Relaxed structures: ScFeSi

In ScFeSi, one Fe atom in 8 was replaced by Co, Cu or Os. All runs used one cell of 24 atoms, in which the atoms and the lattice relaxed.

ScFeSi (P4/nmm), relaxed in r2SCAN:
{"group": "P4/nmm", "origin": 2, "cell": {"a": 3.935, "c": 5.981}, "sites": [["Fe", "2a", 0.25, 0.75, 0], ["Sc", "2c", 0.25, 0.25, 0.3064], ["Si", "2c", 0.25, 0.25, 0.8029]]}

ScFeSi (P4/nmm), relaxed in HSEsol:
{"group": "P4/nmm", "origin": 2, "cell": {"a": 3.908, "c": 5.884}, "sites": [["Fe", "2a", 0.25, 0.75, 0], ["Sc", "2c", 0.25, 0.25, 0.3046], ["Si", "2c", 0.25, 0.25, 0.8068]]}

ScFeSi (P4/nmm), relaxed in HSE06:
{"group": "P4/nmm", "origin": 2, "cell": {"a": 3.939, "c": 5.92}, "sites": [["Fe", "2a", 0.25, 0.75, 0], ["Sc", "2c", 0.25, 0.25, 0.3046], ["Si", "2c", 0.25, 0.25, 0.8066]]}

Co substituting for Fe in ScFeSi (P4/nmm), 1 in 8, relaxed in r2SCAN:
{"group": "I-4m2", "cell": {"a": 7.833, "c": 12.034}, "sites": [["Co", "2a", 0, 0, 0], ["Fe", "2b", 0, 0, 0.5], ["Fe", "4f", 0, 0.5, 0.0015], ["Fe", "8g", 0.2482, 0.2482, 0], ["Sc", "8i", 0, 0.2497, 0.3466], ["Sc", "8i", 0, 0.2507, 0.8454], ["Si", "8i", 0, 0.2503, 0.1006], ["Si", "8i", 0, 0.2513, 0.5978]]}

Co substituting for Fe in ScFeSi (P4/nmm), 1 in 8, relaxed in PBEsol:
{"group": "I-4m2", "cell": {"a": 7.742, "c": 12.07}, "sites": [["Co", "2a", 0, 0, 0], ["Fe", "2b", 0, 0, 0.5], ["Fe", "4f", 0, 0.5, 0.0019], ["Fe", "8g", 0.2484, 0.2484, 0], ["Sc", "8i", 0, 0.2493, 0.3441], ["Sc", "8i", 0, 0.2508, 0.843], ["Si", "8i", 0, 0.2498, 0.1017], ["Si", "8i", 0, 0.2513, 0.5992]]}

Co substituting for Fe in ScFeSi (P4/nmm), 1 in 8, relaxed in HSE06:
{"group": "I-4m2", "cell": {"a": 7.842, "c": 11.922}, "sites": [["Co", "2a", 0, 0, 0], ["Fe", "2b", 0, 0, 0.5], ["Fe", "4f", 0, 0.5, 0.0003], ["Fe", "8g", 0.248, 0.248, 0], ["Sc", "8i", 0, 0.2504, 0.8463], ["Sc", "8i", 0, 0.2505, 0.3478], ["Si", "8i", 0, 0.251, 0.5958], ["Si", "8i", 0, 0.2512, 0.099]]}

Cu substituting for Fe in ScFeSi (P4/nmm), 1 in 8, relaxed in r2SCAN:
{"group": "I-4m2", "cell": {"a": 7.793, "c": 12.196}, "sites": [["Cu", "2a", 0, 0, 0], ["Fe", "2b", 0, 0, 0.5], ["Fe", "4f", 0, 0.5, 0.0045], ["Fe", "8g", 0.2451, 0.2451, 0], ["Sc", "8i", 0, 0.2462, 0.3464], ["Sc", "8i", 0, 0.2561, 0.8429], ["Si", "8i", 0, 0.2539, 0.596], ["Si", "8i", 0, 0.2558, 0.107]]}

Cu substituting for Fe in ScFeSi (P4/nmm), 1 in 8, relaxed in PBEsol:
{"group": "I-4m2", "cell": {"a": 7.705, "c": 12.218}, "sites": [["Cu", "2a", 0, 0, 0], ["Fe", "2b", 0, 0, 0.5], ["Fe", "4f", 0, 0.5, 0.0043], ["Fe", "8g", 0.2452, 0.2452, 0], ["Sc", "8i", 0, 0.2456, 0.3436], ["Sc", "8i", 0, 0.255, 0.8404], ["Si", "8i", 0, 0.2538, 0.5974], ["Si", "8i", 0, 0.2556, 0.1079]]}

Cu substituting for Fe in ScFeSi (P4/nmm), 1 in 8, relaxed in HSE06:
{"group": "I-4m2", "cell": {"a": 7.802, "c": 12.127}, "sites": [["Cu", "2a", 0, 0, 0], ["Fe", "2b", 0, 0, 0.5], ["Fe", "4f", 0, 0.5, 0.0041], ["Fe", "8g", 0.2448, 0.2448, 0], ["Sc", "8i", 0, 0.2458, 0.3482], ["Sc", "8i", 0, 0.258, 0.8444], ["Si", "8i", 0, 0.2542, 0.5938], ["Si", "8i", 0, 0.258, 0.1064]]}

Os substituting for Fe in ScFeSi (P4/nmm), 1 in 8, relaxed in r2SCAN:
{"group": "I-4m2", "cell": {"a": 7.929, "c": 11.999}, "sites": [["Fe", "2b", 0, 0, 0.5], ["Fe", "4f", 0, 0.5, 0.5019], ["Fe", "8g", 0.2487, 0.2487, 0.5], ["Os", "2a", 0, 0, 0], ["Sc", "8i", 0, 0.248, 0.3477], ["Sc", "8i", 0, 0.2568, 0.845], ["Si", "8i", 0, 0.249, 0.598], ["Si", "8i", 0, 0.258, 0.101]]}

Os substituting for Fe in ScFeSi (P4/nmm), 1 in 8, relaxed in PBEsol:
{"group": "I-4m2", "cell": {"a": 7.818, "c": 12.079}, "sites": [["Fe", "2b", 0, 0, 0.5], ["Fe", "4f", 0, 0.5, 0.5019], ["Fe", "8g", 0.249, 0.249, 0.5], ["Os", "2a", 0, 0, 0], ["Sc", "8i", 0, 0.2474, 0.3451], ["Sc", "8i", 0, 0.2556, 0.8424], ["Si", "8i", 0, 0.2492, 0.5994], ["Si", "8i", 0, 0.2585, 0.103]]}

Os substituting for Fe in ScFeSi (P4/nmm), 1 in 8, relaxed in HSEsol:
{"group": "I-4m2", "cell": {"a": 7.877, "c": 11.821}, "sites": [["Fe", "2b", 0, 0, 0.5], ["Fe", "4f", 0, 0.5, 0.5026], ["Fe", "8g", 0.2487, 0.2487, 0.5], ["Os", "2a", 0, 0, 0], ["Sc", "8i", 0, 0.2486, 0.3487], ["Sc", "8i", 0, 0.2568, 0.8455], ["Si", "8i", 0, 0.2489, 0.5959], ["Si", "8i", 0, 0.2591, 0.0996]]}

Os substituting for Fe in ScFeSi (P4/nmm), 1 in 8, relaxed in HSE06:
{"group": "I-4m2", "cell": {"a": 7.935, "c": 11.894}, "sites": [["Fe", "2b", 0, 0, 0.5], ["Fe", "4f", 0, 0.5, 0.502], ["Fe", "8g", 0.2491, 0.2491, 0.5], ["Os", "2a", 0, 0, 0], ["Sc", "8i", 0, 0.2486, 0.349], ["Sc", "8i", 0, 0.2569, 0.8453], ["Si", "8i", 0, 0.2492, 0.5956], ["Si", "8i", 0, 0.2584, 0.0999]]}
